Crystal record: GaY4N5 (Imm2)

This crystal was built from GaAl4N5 (Imm2; itself made from AlN by substitution) by replacing Al by Y.

How was it computed?
Our DFT code relaxed the cell in r2SCAN, with our DFT code's soft PAW datasets, plane waves to 500 eV, Gaussian smearing of 0.02 eV. That geometry also served for the hybrid HSE06 (our DFT code). A copy was also relaxed with PBEsol (our DFT code) and the machine-learned potential PET-OMat-S+D3(BJ).

Computing times, on virtual CPUs of a shared AMD EPYC server
Method | k-points | One run
r2SCAN (our DFT code) | 7×7×7 | 81 s on 1 CPU
PBEsol (our DFT code) | 7×7×7 | 51 s on 1 CPU
mBEEF (VASP) | 7×7×7 | not given
HSE06 (our DFT code) | 4×4×4 | 38 s on 2 CPUs
M06-SX (VASP) | 4×4×4 | not given
HSE06+BSE (VASP) | 7×7×7 | not given
PET-OMat-S+D3(BJ) | n/a | 1 s on 1 CPU
One run is the wall time to compute the 10-atom cell from scratch, at fixed geometry with those k-points, plus any analysis of its bands, orbitals and charges, which differs between methods. The time of a method with +BSE in its name includes its semilocal bands and screening, but not the run whose gap it borrows.

Where are the atoms?
Orthorhombic, Imm2 (No. 44), with a = 3.637 Å, b = 18.477 Å, c = 4.977 Å
N 4d (0, 0.0897, 0.236), 4d (0, 0.3012, 0.231), 2b (0, 1/2, 0.302)
Y 4d (0, 0.4070, 0.003), 4d (0, 0.1958, 0.996)
Ga 2a (0, 0, 0.016)

Y has 4 N at 2.25 to 2.29 Å; Ga has 4 N at 1.98 to 2.11 Å.

What does the calculation predict?
Property | r2SCAN | HSE06 | PBEsol | PET-OMat-S+D3(BJ)
Band gap (eV) | 1.82 | 2.52 | 1.42 | n/a
Formation energy (eV/atom) | −1.380 | n/a | −1.256 | −1.340
Volume per atom (Å³) | 16.73 | n/a | 16.41 | 16.58
Mean static permittivity | 12.5 | n/a | 12.9 | n/a
Bulk modulus (GPa) | n/a | n/a | 118 | 116
Harmonic-mean electron mass (m_e) | 0.333 | n/a | 0.324 | n/a
Harmonic-mean hole mass (m_e) | 2.43 | n/a | 2.36 | n/a
Long-wavelength refractive index | 2.48 | n/a | 2.63 | n/a
Shear modulus (GPa) | n/a | n/a | 27 | 32

In r2SCAN the gap is indirect; the valence edge is mainly N p. Excitons were added by the Bethe-Salpeter equation (HSE06+BSE, in VASP), on r2SCAN bands moved rigidly to the gap of HSE06. The equation's k-mesh and limited bands can put its refractive index 5% off, or 10% near the absorption edge. HSE06's gap is often 1 to 3 eV too narrow in a wide-gap crystal, and about 1 eV in a thin film, which puts the excitons too low by as much, and an index up to 15% too high. In HSE06+BSE, the mean refractive index at 589 nm is 2.65.

What is known of its stability?
At 0 K, r2SCAN finds no imaginary vibration at the zone centre.